Relaxed structures: HfGe2SiO8

A uniaxial stress strained HfGe2SiO8 along [001]. Positive strain is tensile. Indices refer to the conventional cell of the ordered crystal (Pmmm). The atoms and the rest of the lattice relaxed, so that the only stress is the imposed one.

HfGe2SiO8 (Pmmm), relaxed in PBEsol (VASP):
{"group": "Pmmm", "cell": {"a": 2.914, "b": 6.381, "c": 6.389}, "sites": [["Ge", "1a", 0, 0, 0], ["Ge", "1g", 0, 0.5, 0.5], ["Hf", "1d", 0.5, 0, 0.5], ["O", "2m", 0, 0.3174, 0], ["O", "2n", 0, 0.2126, 0.5], ["O", "2s", 0.5, 0, 0.1832], ["O", "2t", 0.5, 0.5, 0.2973], ["Si", "1f", 0.5, 0.5, 0]]}

HfGe2SiO8 (Pmmm), +0.5% uniaxial strain along [001], relaxed in PBEsol (VASP):
{"group": "Pmmm", "cell": {"a": 2.909, "b": 6.385, "c": 6.421}, "sites": [["Ge", "1a", 0, 0, 0], ["Ge", "1g", 0, 0.5, 0.5], ["Hf", "1d", 0.5, 0, 0.5], ["O", "2m", 0, 0.3177, 0], ["O", "2n", 0, 0.2126, 0.5], ["O", "2s", 0.5, 0, 0.1833], ["O", "2t", 0.5, 0.5, 0.2977], ["Si", "1f", 0.5, 0.5, 0]]}

HfGe2SiO8 (Pmmm), +1% uniaxial strain along [001], relaxed in PBEsol (VASP):
{"group": "Pmmm", "cell": {"a": 2.905, "b": 6.39, "c": 6.452}, "sites": [["Ge", "1a", 0, 0, 0], ["Ge", "1g", 0, 0.5, 0.5], ["Hf", "1d", 0.5, 0, 0.5], ["O", "2m", 0, 0.318, 0], ["O", "2n", 0, 0.2125, 0.5], ["O", "2s", 0.5, 0, 0.1834], ["O", "2t", 0.5, 0.5, 0.2981], ["Si", "1f", 0.5, 0.5, 0]]}

HfGe2SiO8 (Pmmm), +1.5% uniaxial strain along [001], relaxed in PBEsol (VASP):
{"group": "Pmmm", "cell": {"a": 2.901, "b": 6.395, "c": 6.484}, "sites": [["Ge", "1a", 0, 0, 0], ["Ge", "1g", 0, 0.5, 0.5], ["Hf", "1d", 0.5, 0, 0.5], ["O", "2m", 0, 0.3182, 0], ["O", "2n", 0, 0.2125, 0.5], ["O", "2s", 0.5, 0, 0.1834], ["O", "2t", 0.5, 0.5, 0.2986], ["Si", "1f", 0.5, 0.5, 0]]}

HfGe2SiO8 (Pmmm), +1.5% uniaxial strain along [001], other dimensions held, relaxed in PBEsol (VASP):
{"group": "Pmmm", "cell": {"a": 2.914, "b": 6.381, "c": 6.484}, "sites": [["Ge", "1a", 0, 0, 0], ["Ge", "1g", 0, 0.5, 0.5], ["Hf", "1d", 0.5, 0, 0.5], ["O", "2m", 0, 0.318, 0], ["O", "2n", 0, 0.2122, 0.5], ["O", "2s", 0.5, 0, 0.1834], ["O", "2t", 0.5, 0.5, 0.2985], ["Si", "1f", 0.5, 0.5, 0]]}
